Crystal record: Ta6MoW4Ni (Imm2)

Ta6MoW4Ni was derived from Ta6Mo5Co (Immm) by replacing 80% of the Mo by W in an ordered pattern, then replacing Co by Ni.

Method
r2SCAN: meta-GGA DFT (our DFT code), gave the structure
HSE06: hybrid DFT (our DFT code), relaxed for itself
MACE-MPA-0: machine-learned potential, relaxed for itself
BEEF-vdW: plane-wave DFT (VASP), relaxed for itself

Computing times, on virtual CPUs of a shared AMD EPYC server
Method | k-points | One run
r2SCAN (our DFT code) | 7×7×7 | 4.1 min on 1 CPU
BEEF-vdW (VASP) | 7×7×7 | not given
HSE06 (our DFT code) | 7×7×7 | 1.8 min on 16 CPUs
MACE-MPA-0 | n/a | under 1 s on 1 CPU
One run is the wall time to compute the 12-atom cell from scratch, at fixed geometry with those k-points, plus any analysis of its bands, orbitals and charges, which differs between methods.

The properties listed below are for a state with no moment on Ni. HSE06 tends to make a metal's bands too wide and its moments too large, so a GGA is often nearer to measurement. BEEF-vdW is a GGA with nonlocal correlation for dispersion forces, fitted with surface chemistry in mind. The density of states is a broadened average over interpolated bands, and can be 20% or more from the value at the Fermi level itself.

Structure
data_Ta6MoW4Ni
_symmetry_space_group_name_H-M 'Imm2'
_symmetry_Int_Tables_number 44
_cell_length_a 4.531
_cell_length_b 6.4
_cell_length_c 13.599
_cell_angle_alpha 90
_cell_angle_beta 90
_cell_angle_gamma 90
loop_
_atom_site_label
_atom_site_fract_x
_atom_site_fract_y
_atom_site_fract_z
Ni1 0 0 0.5005
W1 0 0.5 0.4994
W2 0 0 0.8332
Mo1 0 0 0.1666
W3 0 0.5 0.1641
W4 0.5 0 0.3364
Ta1 0 0.2482 0.0003
Ta2 0 0.2514 0.6665
Ta3 0 0.2503 0.3332

Properties
Method | Formation energy (eV/atom) | Volume per atom (Å³) | Bulk modulus (GPa) | Density of states within 0.4 eV of E_F (states/eV per atom)
r2SCAN | −0.090 | 16.43 | n/a | 0.69
HSE06 | −0.084 | 16.40 | n/a | 0.54
MACE-MPA-0 | −0.103 | 16.69 | 271 | n/a
BEEF-vdW | −0.084 | 16.76 | n/a | 0.77

It has no band gap in r2SCAN, and the states at the Fermi level are mainly Ta d and W d. It has none in HSE06 either.

Stability
At 0 K, MACE-MPA-0 finds no imaginary vibration in a supercell of 48 atoms.